Mg2CdZnO4 (P3m1)

The starting structure is that of ZnO (P6_3mc), with 1/2 of the Zn replaced by Mg and 1/4 of the Zn replaced by Cd in one ordered arrangement.

Structure relaxed by LDA in our DFT code. Also run on that structure: the hybrid PBE0@PBE (GPAW). Relaxed separately: the machine-learned potential SevenNet-l3i5.

Computing times, on virtual CPUs of a shared Intel Xeon (Granite Rapids) server
Method | k-points | One run
LDA (our DFT code) | 8×8×2 | 25 s on 1 CPU
PBE0@PBE (GPAW) | 5×5×1 | not given
SevenNet-l3i5 | n/a | under 1 s on 1 CPU
One run is the wall time to compute the 8-atom cell from scratch, at fixed geometry with those k-points, plus any analysis of its bands, orbitals and charges, which differs between methods.

Property | LDA | PBE0@PBE | SevenNet-l3i5
Band gap (eV) | 0.99 | 3.23 | n/a
Formation energy (eV/atom) | −2.145 | n/a | −1.893
Volume per atom (Å³) | 12.37 | n/a | 13.43
Bulk modulus (GPa) | 130 | n/a | 109
Harmonic-mean electron mass (m_e) | 0.241 | n/a | n/a
Harmonic-mean hole mass (m_e) | 1.12 | n/a | n/a
Shear modulus (GPa) | 35 | n/a | 36
Highest TO phonon at Γ (cm⁻¹) | 638 | n/a | 580

In LDA the gap is direct; the valence edge is mainly O p. r2SCAN+D4 in our DFT code has no result, as its dispersion term jumps near this geometry.

At 0 K, LDA finds no imaginary vibration at the zone centre.

The crystal is trigonal, P3m1 (No. 156), with a = 3.278 Å, c = 10.631 Å. Its sites are O 1c (2/3, 1/3, 0.4166), 1b (1/3, 2/3, 0.1830), 1c (2/3, 1/3, 0.9462), 1b (1/3, 2/3, 0.7106); Mg 1c (2/3, 1/3, 0.2342), 1c (2/3, 1/3, 0.7627); Zn 1b (1/3, 2/3, 0.0012); Cd 1b (1/3, 2/3, 0.5061). Mg has 4 O at 1.94 to 1.97 Å; Zn has 4 O at 1.93 to 1.98 Å; Cd has 4 O at 2.12 to 2.17 Å.